Relaxed structures: V6PtNi

In V6PtNi, one Ni atom in 4 was replaced by Li or Co. All runs used one cell of 32 atoms, in which the atoms and the lattice relaxed.

V6PtNi (Pm-3), relaxed in r2SCAN+SOC:
{"group": "Pm-3", "cell": {"a": 4.714}, "sites": [["Ni", "1a", 0, 0, 0], ["Pt", "1b", 0.5, 0.5, 0.5], ["V", "6f", 0, 0.5, 0.2448]]}

V6PtNi (Pm-3), relaxed in HSE06:
{"group": "Pm-3", "cell": {"a": 4.693}, "sites": [["Ni", "1a", 0, 0, 0], ["Pt", "1b", 0.5, 0.5, 0.5], ["V", "6f", 0, 0.5, 0.2431]]}

V6PtNi (Pm-3), relaxed in HISS:
{"group": "Pm-3", "cell": {"a": 4.687}, "sites": [["Ni", "1a", 0, 0, 0], ["Pt", "1b", 0.5, 0.5, 0.5], ["V", "6f", 0, 0.5, 0.2423]]}

Li substituting for Ni in V6PtNi (Pm-3), 1 in 4, relaxed in r2SCAN:
{"group": "Im-3", "cell": {"a": 9.446}, "sites": [["Li", "2a", 0, 0, 0], ["Ni", "6b", 0, 0, 0.5], ["Pt", "8c", 0.25, 0.25, 0.25], ["V", "24g", 0, 0.2507, 0.3782], ["V", "24g", 0, 0.2519, 0.1243]]}

Li substituting for Ni in V6PtNi (Pm-3), 1 in 4, relaxed in PBEsol:
{"group": "Im-3", "cell": {"a": 9.389}, "sites": [["Li", "2a", 0, 0, 0], ["Ni", "6b", 0, 0, 0.5], ["Pt", "8c", 0.25, 0.25, 0.25], ["V", "24g", 0, 0.2507, 0.3779], ["V", "24g", 0, 0.252, 0.124]]}

Li substituting for Ni in V6PtNi (Pm-3), 1 in 4, relaxed in r2SCAN+SOC:
{"group": "Im-3", "cell": {"a": 9.444}, "sites": [["Li", "2a", 0, 0, 0], ["Ni", "6b", 0, 0, 0.5], ["Pt", "8c", 0.25, 0.25, 0.25], ["V", "24g", 0, 0.2507, 0.3781], ["V", "24g", 0, 0.2519, 0.1243]]}

Li substituting for Ni in V6PtNi (Pm-3), 1 in 4, relaxed in HSE06:
{"group": "Im-3", "cell": {"a": 9.395}, "sites": [["Li", "2a", 0, 0, 0], ["Ni", "6b", 0, 0, 0.5], ["Pt", "8c", 0.25, 0.25, 0.25], ["V", "24g", 0, 0.248, 0.1245], ["V", "24g", 0, 0.2512, 0.3803]]}

Co substituting for Ni in V6PtNi (Pm-3), 1 in 4, relaxed in r2SCAN:
{"group": "Im-3", "cell": {"a": 9.426}, "sites": [["Co", "2a", 0, 0, 0], ["Ni", "6b", 0, 0, 0.5], ["Pt", "8c", 0.25, 0.25, 0.25], ["V", "24g", 0, 0.2488, 0.1218], ["V", "24g", 0, 0.2496, 0.3777]]}

Co substituting for Ni in V6PtNi (Pm-3), 1 in 4, relaxed in PBEsol:
{"group": "Im-3", "cell": {"a": 9.371}, "sites": [["Co", "2a", 0, 0, 0], ["Ni", "6b", 0, 0, 0.5], ["Pt", "8c", 0.25, 0.25, 0.25], ["V", "24g", 0, 0.2488, 0.1217], ["V", "24g", 0, 0.2496, 0.3778]]}

Co substituting for Ni in V6PtNi (Pm-3), 1 in 4, relaxed in r2SCAN+SOC:
{"group": "Im-3", "cell": {"a": 9.424}, "sites": [["Co", "2a", 0, 0, 0], ["Ni", "6b", 0, 0, 0.5], ["Pt", "8c", 0.25, 0.25, 0.25], ["V", "24g", 0, 0.2488, 0.1219], ["V", "24g", 0, 0.2497, 0.3776]]}

Co substituting for Ni in V6PtNi (Pm-3), 1 in 4, relaxed in HSE06:
{"group": "Im-3", "cell": {"a": 9.383}, "sites": [["Co", "2a", 0, 0, 0], ["Ni", "6b", 0, 0, 0.5], ["Pt", "8c", 0.25, 0.25, 0.25], ["V", "24g", 0, 0.2483, 0.1214], ["V", "24g", 0, 0.2496, 0.3783]]}

Co substituting for Ni in V6PtNi (Pm-3), 1 in 4, relaxed in HISS:
{"group": "Im-3", "cell": {"a": 9.361}, "sites": [["Co", "2a", 0, 0, 0], ["Ni", "6b", 0, 0, 0.5], ["Pt", "8c", 0.25, 0.25, 0.25], ["V", "24g", 0, 0.2478, 0.1197], ["V", "24g", 0, 0.2498, 0.3784]]}
